Relaxed structures: Ti4SnSiN2

In Ti4SnSiN2, one N atom in 8 was replaced by B, O or Cl. All runs used one cell of 32 atoms, in which the atoms and the lattice relaxed.

B substituting for N in Ti4SnSiN2 (P-6m2), 1 in 8, relaxed in r2SCAN:
{"group": "P3m1", "cell": {"a": 6.138, "c": 13.191}, "sites": [["B", "1a", 0, 0, 0.261], ["N", "1a", 0, 0, 0.738], ["N", "3d", 0.0006, 0.5003, 0.7387], ["N", "3d", 0.0006, 0.5003, 0.2614], ["Si", "1b", "1/3", "2/3", 0.5017], ["Si", "3d", 0.3396, 0.1698, 0.5007], ["Sn", "1c", "2/3", "1/3", 0.9974], ["Sn", "3d", 0.1668, 0.3336, 0.9996], ["Ti", "1b", "1/3", "2/3", 0.1762], ["Ti", "1b", "1/3", "2/3", 0.8235], ["Ti", "1c", "2/3", "1/3", 0.3487], ["Ti", "1c", "2/3", "1/3", 0.6528], ["Ti", "3d", 0.1666, 0.3332, 0.6506], ["Ti", "3d", 0.1695, 0.339, 0.3514], ["Ti", "3d", 0.3324, 0.1662, 0.8236], ["Ti", "3d", 0.3403, 0.1702, 0.1742]]}

B substituting for N in Ti4SnSiN2 (P-6m2), 1 in 8, relaxed in PBEsol:
{"group": "P3m1", "cell": {"a": 6.086, "c": 13.147}, "sites": [["B", "1a", 0, 0, 0.2606], ["N", "1a", 0, 0, 0.7385], ["N", "3d", 0.0004, 0.5002, 0.7391], ["N", "3d", 0.0005, 0.5002, 0.2611], ["Si", "1b", "1/3", "2/3", 0.5018], ["Si", "3d", 0.3373, 0.1686, 0.5006], ["Sn", "1c", "2/3", "1/3", 0.9971], ["Sn", "3d", 0.1667, 0.3335, 0.9996], ["Ti", "1b", "1/3", "2/3", 0.1762], ["Ti", "1b", "1/3", "2/3", 0.8236], ["Ti", "1c", "2/3", "1/3", 0.3478], ["Ti", "1c", "2/3", "1/3", 0.6535], ["Ti", "3d", 0.1666, 0.3332, 0.652], ["Ti", "3d", 0.1699, 0.3397, 0.3506], ["Ti", "3d", 0.3327, 0.1663, 0.8236], ["Ti", "3d", 0.3411, 0.1706, 0.1738]]}

B substituting for N in Ti4SnSiN2 (P-6m2), 1 in 8, relaxed in HSE06:
{"group": "P3m1", "cell": {"a": 6.093, "c": 13.166}, "sites": [["B", "1a", 0, 0, 0.2608], ["N", "1a", 0, 0, 0.7381], ["N", "3d", 0.0004, 0.5002, 0.7388], ["N", "3d", 0.0005, 0.5003, 0.2614], ["Si", "1b", "1/3", "2/3", 0.5016], ["Si", "3d", 0.3377, 0.1689, 0.5007], ["Sn", "1c", "2/3", "1/3", 0.9974], ["Sn", "3d", 0.1667, 0.3334, 0.9996], ["Ti", "1b", "1/3", "2/3", 0.1759], ["Ti", "1b", "1/3", "2/3", 0.8236], ["Ti", "1c", "2/3", "1/3", 0.3486], ["Ti", "1c", "2/3", "1/3", 0.653], ["Ti", "3d", 0.1666, 0.3332, 0.6512], ["Ti", "3d", 0.1695, 0.339, 0.3509], ["Ti", "3d", 0.3324, 0.1662, 0.8236], ["Ti", "3d", 0.3403, 0.1702, 0.1741]]}

B substituting for N in Ti4SnSiN2 (P-6m2), 1 in 8, relaxed in HISS:
{"group": "P3m1", "cell": {"a": 6.069, "c": 13.103}, "sites": [["B", "1a", 0, 0, 0.2609], ["N", "1a", 0, 0, 0.7379], ["N", "3d", 0.0004, 0.5002, 0.7387], ["N", "3d", 0.0005, 0.5002, 0.2614], ["Si", "1b", "1/3", "2/3", 0.5014], ["Si", "3d", 0.3379, 0.169, 0.5007], ["Sn", "1c", "2/3", "1/3", 0.9976], ["Sn", "3d", 0.1667, 0.3334, 0.9996], ["Ti", "1b", "1/3", "2/3", 0.1756], ["Ti", "1b", "1/3", "2/3", 0.8239], ["Ti", "1c", "2/3", "1/3", 0.3492], ["Ti", "1c", "2/3", "1/3", 0.6525], ["Ti", "3d", 0.1666, 0.3332, 0.6507], ["Ti", "3d", 0.1693, 0.3386, 0.3512], ["Ti", "3d", 0.3324, 0.1662, 0.8239], ["Ti", "3d", 0.3399, 0.1699, 0.1742]]}

O substituting for N in Ti4SnSiN2 (P-6m2), 1 in 8, relaxed in r2SCAN:
{"group": "P3m1", "cell": {"a": 6.1, "c": 13.193}, "sites": [["N", "1a", 0, 0, 0.7379], ["N", "3d", 0.0001, 0.5, 0.2625], ["N", "3d", 0.5002, 0.0004, 0.7378], ["O", "1a", 0, 0, 0.2625], ["Si", "1b", "1/3", "2/3", 0.5002], ["Si", "3d", 0.3288, 0.1644, 0.4998], ["Sn", "1c", "2/3", "1/3", 0.999], ["Sn", "3d", 0.1667, 0.3334, 0], ["Ti", "1b", "1/3", "2/3", 0.1764], ["Ti", "1b", "1/3", "2/3", 0.8237], ["Ti", "1c", "2/3", "1/3", 0.3514], ["Ti", "1c", "2/3", "1/3", 0.6489], ["Ti", "3d", 0.1668, 0.3337, 0.6499], ["Ti", "3d", 0.1698, 0.3395, 0.3515], ["Ti", "3d", 0.3338, 0.1669, 0.8238], ["Ti", "3d", 0.3412, 0.1706, 0.1745]]}

O substituting for N in Ti4SnSiN2 (P-6m2), 1 in 8, relaxed in PBEsol:
{"group": "P3m1", "cell": {"a": 6.054, "c": 13.131}, "sites": [["N", "1a", 0, 0, 0.7385], ["N", "3d", 0.0001, 0.5001, 0.2619], ["N", "3d", 0.5001, 0.0003, 0.7384], ["O", "1a", 0, 0, 0.2617], ["Si", "1b", "1/3", "2/3", 0.5001], ["Si", "3d", 0.3305, 0.1653, 0.4998], ["Sn", "1c", "2/3", "1/3", 0.9996], ["Sn", "3d", 0.1667, 0.3334, 0.0001], ["Ti", "1b", "1/3", "2/3", 0.1764], ["Ti", "1b", "1/3", "2/3", 0.8237], ["Ti", "1c", "2/3", "1/3", 0.3497], ["Ti", "1c", "2/3", "1/3", 0.6504], ["Ti", "3d", 0.1668, 0.3336, 0.651], ["Ti", "3d", 0.1694, 0.3388, 0.35], ["Ti", "3d", 0.3337, 0.1668, 0.8239], ["Ti", "3d", 0.3395, 0.1697, 0.1751]]}

O substituting for N in Ti4SnSiN2 (P-6m2), 1 in 8, relaxed in HSE06:
{"group": "P3m1", "cell": {"a": 6.057, "c": 13.161}, "sites": [["N", "1a", 0, 0, 0.7377], ["N", "3d", 0.0001, 0.5, 0.2628], ["N", "3d", 0.5003, 0.0007, 0.7377], ["O", "1a", 0, 0, 0.2626], ["Si", "1b", "1/3", "2/3", 0.5002], ["Si", "3d", 0.3271, 0.1636, 0.4997], ["Sn", "1c", "2/3", "1/3", 0.9987], ["Sn", "3d", 0.1667, 0.3333, 0.0001], ["Ti", "1b", "1/3", "2/3", 0.1768], ["Ti", "1b", "1/3", "2/3", 0.8235], ["Ti", "1c", "2/3", "1/3", 0.3515], ["Ti", "1c", "2/3", "1/3", 0.6489], ["Ti", "3d", 0.1669, 0.3338, 0.6503], ["Ti", "3d", 0.1698, 0.3397, 0.3511], ["Ti", "3d", 0.3341, 0.1671, 0.8238], ["Ti", "3d", 0.3428, 0.1714, 0.1745]]}

O substituting for N in Ti4SnSiN2 (P-6m2), 1 in 8, relaxed in HISS:
{"group": "P3m1", "cell": {"a": 6.033, "c": 13.103}, "sites": [["N", "1a", 0, 0, 0.7375], ["N", "3d", 0.0001, 0.5001, 0.2631], ["N", "3d", 0.5004, 0.0008, 0.7375], ["O", "1a", 0, 0, 0.2631], ["Si", "1b", "1/3", "2/3", 0.5003], ["Si", "3d", 0.326, 0.163, 0.4997], ["Sn", "1c", "2/3", "1/3", 0.9982], ["Sn", "3d", 0.1667, 0.3333, 0.0001], ["Ti", "1b", "1/3", "2/3", 0.177], ["Ti", "1b", "1/3", "2/3", 0.8236], ["Ti", "1c", "2/3", "1/3", 0.3523], ["Ti", "1c", "2/3", "1/3", 0.6483], ["Ti", "3d", 0.1669, 0.3338, 0.6501], ["Ti", "3d", 0.1698, 0.3397, 0.3515], ["Ti", "3d", 0.3342, 0.1671, 0.8238], ["Ti", "3d", 0.3443, 0.1722, 0.174]]}

Cl substituting for N in Ti4SnSiN2 (P-6m2), 1 in 8, relaxed in r2SCAN (doubtful):
{"group": "P3m1", "cell": {"a": 6.21, "c": 13.171}, "sites": [["Cl", "1a", 0, 0, 0.2581], ["N", "1a", 0, 0, 0.7366], ["N", "3d", 0.0022, 0.5011, 0.7383], ["N", "3d", 0.0035, 0.5017, 0.2638], ["Si", "1b", "1/3", "2/3", 0.5058], ["Si", "3d", 0.3472, 0.1736, 0.5025], ["Sn", "1c", "2/3", "1/3", 0.9897], ["Sn", "3d", 0.167, 0.3341, 0.9984], ["Ti", "1b", "1/3", "2/3", 0.179], ["Ti", "1b", "1/3", "2/3", 0.8216], ["Ti", "1c", "2/3", "1/3", 0.3492], ["Ti", "1c", "2/3", "1/3", 0.6546], ["Ti", "3d", 0.1666, 0.3333, 0.6506], ["Ti", "3d", 0.179, 0.358, 0.3596], ["Ti", "3d", 0.3312, 0.1656, 0.82], ["Ti", "3d", 0.3724, 0.1862, 0.1686]]}

Cl substituting for N in Ti4SnSiN2 (P-6m2), 1 in 8, relaxed in PBEsol:
{"group": "P3m1", "cell": {"a": 6.163, "c": 13.076}, "sites": [["Cl", "1a", 0, 0, 0.2579], ["N", "1a", 0, 0, 0.7373], ["N", "3d", 0.0015, 0.5007, 0.7385], ["N", "3d", 0.0026, 0.5013, 0.2632], ["Si", "1b", "1/3", "2/3", 0.5049], ["Si", "3d", 0.3422, 0.1711, 0.5022], ["Sn", "1c", "2/3", "1/3", 0.9913], ["Sn", "3d", 0.167, 0.3339, 0.9986], ["Ti", "1b", "1/3", "2/3", 0.1785], ["Ti", "1b", "1/3", "2/3", 0.8215], ["Ti", "1c", "2/3", "1/3", 0.3489], ["Ti", "1c", "2/3", "1/3", 0.6545], ["Ti", "3d", 0.1666, 0.3332, 0.6518], ["Ti", "3d", 0.1777, 0.3553, 0.357], ["Ti", "3d", 0.3316, 0.1658, 0.8204], ["Ti", "3d", 0.3669, 0.1835, 0.1701]]}

Cl substituting for N in Ti4SnSiN2 (P-6m2), 1 in 8, relaxed in HSE06:
{"group": "P3m1", "cell": {"a": 6.185, "c": 13.085}, "sites": [["Cl", "1a", 0, 0, 0.257], ["N", "1a", 0, 0, 0.7368], ["N", "3d", 0.0023, 0.5011, 0.7383], ["N", "3d", 0.0032, 0.5016, 0.2642], ["Si", "1b", "1/3", "2/3", 0.5059], ["Si", "3d", 0.3422, 0.1711, 0.5028], ["Sn", "1c", "2/3", "1/3", 0.9888], ["Sn", "3d", 0.167, 0.3339, 0.9982], ["Ti", "1b", "1/3", "2/3", 0.1797], ["Ti", "1b", "1/3", "2/3", 0.8203], ["Ti", "1c", "2/3", "1/3", 0.3504], ["Ti", "1c", "2/3", "1/3", 0.6551], ["Ti", "3d", 0.1667, 0.3334, 0.652], ["Ti", "3d", 0.1787, 0.3575, 0.3591], ["Ti", "3d", 0.3315, 0.1657, 0.8186], ["Ti", "3d", 0.3747, 0.1874, 0.1688]]}

Cl substituting for N in Ti4SnSiN2 (P-6m2), 1 in 8, relaxed in HISS:
{"group": "P3m1", "cell": {"a": 6.151, "c": 13.086}, "sites": [["Cl", "1a", 0, 0, 0.257], ["N", "1a", 0, 0, 0.7366], ["N", "3d", 0.0029, 0.5015, 0.7385], ["N", "3d", 0.0035, 0.5018, 0.2644], ["Si", "1b", "1/3", "2/3", 0.5067], ["Si", "3d", 0.3444, 0.1722, 0.5031], ["Sn", "1c", "2/3", "1/3", 0.9876], ["Sn", "3d", 0.1671, 0.3342, 0.9979], ["Ti", "1b", "1/3", "2/3", 0.1803], ["Ti", "1b", "1/3", "2/3", 0.8209], ["Ti", "1c", "2/3", "1/3", 0.3502], ["Ti", "1c", "2/3", "1/3", 0.6553], ["Ti", "3d", 0.1667, 0.3333, 0.6518], ["Ti", "3d", 0.1794, 0.3588, 0.3604], ["Ti", "3d", 0.3312, 0.1656, 0.8187], ["Ti", "3d", 0.3788, 0.1894, 0.1671]]}
